Trigonal Sn4GeSi7 from first principles

The starting structure is that of Si (Fd-3m), with 1/12 of the Si replaced by Ge and 1/3 of the Si replaced by Sn in one ordered arrangement.

VASP relaxed the cell in r2SCAN, with PBE PAW potentials (Si, Ge_d, Sn_d), a 520 eV cutoff, Gaussian smearing of 0.1 eV. A copy was also relaxed with the machine-learned potential PET-OMat-S.

Computing times, on virtual CPUs of a shared AMD EPYC server
Method | k-points | One run
r2SCAN (VASP) | 8×8×2 | not given
r2SCAN (GPAW) | 8×8×2 | 11 min on 8 CPUs
LAK (VASP) | 8×8×2 | not given
HSE06 (VASP) | 5×5×1 | not given
PET-OMat-S | n/a | under 1 s on 1 CPU
One run is the wall time to compute the 12-atom cell from scratch, at fixed geometry with those k-points, plus any analysis of its bands, orbitals and charges, which differs between methods.

A machine-learned potential finds that this structure, once disturbed, distorts and gains at least 7 meV per atom.

Formation energy (eV/atom): r2SCAN gives 0.180, PET-OMat-S gives 0.180
Volume per atom (Å³): r2SCAN gives 24.75, PET-OMat-S gives 25.32

It has no band gap in r2SCAN.

At 0 K, PET-OMat-S finds a vibration that is very soft or unstable. In r2SCAN it is unstable against its elements.

The crystal is trigonal (P3m1). Its primitive cell in POSCAR format:
Sn4GeSi7
1.0
4.0991 0 0
-2.0495 3.5499 0
0 0 20.4114
Si Ge Sn
7 1 4
Direct
0.3333 0.6667 0.2995
0 0 0.2671
0.6667 0.3333 0.4479
0.3333 0.6667 0.4151
0 0 0.6217
0.6667 0.3333 0.9479
0.3333 0.6667 0.9146
0.3333 0.6667 0.7974
0 0 0.1403
0.6667 0.3333 0.0747
0.6667 0.3333 0.5756
0 0 0.7482